Cubic PdV from first principles

PdV was built from RuSi (Pm-3m) by replacing Ru by Mo, then replacing Si by V, then replacing Mo by Pd.

Our DFT code relaxed the cell in r2SCAN, with our DFT code's soft PAW datasets, plane waves to 500 eV, Gaussian smearing of 0.1 eV. A copy was also relaxed with the hybrid HSE06 (our DFT code) and PBEsol (VASP).

Computing times, on virtual CPUs of a shared AMD EPYC server
Method | k-points | One run
r2SCAN (our DFT code) | 13×13×13 | 22 s on 1 CPU
r2SCAN (VASP) | 13×13×13 | not given
PBEsol (VASP) | 13×13×13 | not given
r2SCAN+rVV10 (our DFT code) | 13×13×13 | 11 s on 1 CPU
HSEsol (our DFT code) | 11×11×11 | 28 s on 4 CPUs
HSE06 (our DFT code) | 11×11×11 | 20 s on 6 CPUs
RPA@PBEsol (VASP) | n/a | not given
PBEsol+DMFT (w2dynamics) | 22×22×22 | not given
One run is the wall time to compute the 2-atom cell from scratch, at fixed geometry with those k-points, plus any analysis of its bands, orbitals and charges, which differs between methods. The RPA's time for a cell covers about twenty starts of its program, on the primitive cell and several k-meshes, which count as one run. DMFT's k-points and times are for primitive cells, which can have fewer atoms, and one run covers its bands and all the iterations of its loop.

A machine-learned potential finds that this structure, once disturbed, distorts and gains at least 220 meV per atom. r2SCAN tends to overstate a metal's moments. HSE06 tends to make a metal's bands too wide and its moments too large, so a GGA is often nearer to measurement. The density of states is a broadened average over interpolated bands, and can be 20% or more from the value at the Fermi level itself. Bulk PdV was computed with parallel spins. At its relaxed geometry under PBEsol, the lower of two antiparallel starts ends about 55 meV per magnetic atom higher, and no other order was tried. That test may not hold for r2SCAN, which finds much larger moments.

The crystal is cubic (Pm-3m). Its primitive cell in extended XYZ format, in Å:
2
Lattice="3.1062 0 0 0 3.1062 0 0 0 3.1062" pbc="T T T"
V 1.553 1.553 1.553
Pd 0 0 0

Formation energy (eV/atom): r2SCAN gives −0.085, HSE06 gives −0.335, PBEsol gives 0.052
Spin moment per atom (μB): r2SCAN gives 1.35, HSE06 gives 1.48, PBEsol gives 1.07
Volume per atom (Å³): r2SCAN gives 14.99, HSE06 gives 15.45, PBEsol gives 14.49
Density of states at E_F (states/eV per atom): r2SCAN gives 1.13, HSE06 gives 0.73, PBEsol gives 1.57
Highest phonon at Γ (cm⁻¹): r2SCAN gives 178, HSE06 gives 168, PBEsol gives 168

It has no band gap in r2SCAN, and the states at the Fermi level are mainly V d. It has none in HSEsol or HSE06 either. Dynamical mean-field theory (PBEsol+DMFT in w2dynamics; U = 5.1 eV and J = 0.7 eV on Pd d; U = 4.9 eV and J = 0.64 eV on V d) describes the paramagnet at 600 K. Such results depend on U and J. The paramagnet is a metal whose carriers scatter strongly off the large moments of V, so no mass enhancement is given. It has unscreened d moments of up to 2.4 μB.

At 0 K, r2SCAN finds no imaginary vibration at the zone centre, though PBEsol finds it unstable against strain. The RPA's numerical error is about 5 meV per atom in a crystal with a clear gap and 15 in one without (40 in a magnetic metal), or at times three times that, so it doesn't resolve smaller differences. In RPA@PBEsol (VASP), at the r2SCAN geometry and so with some strain energy, this crystal's formation energy from the elements is −0.061 eV/atom.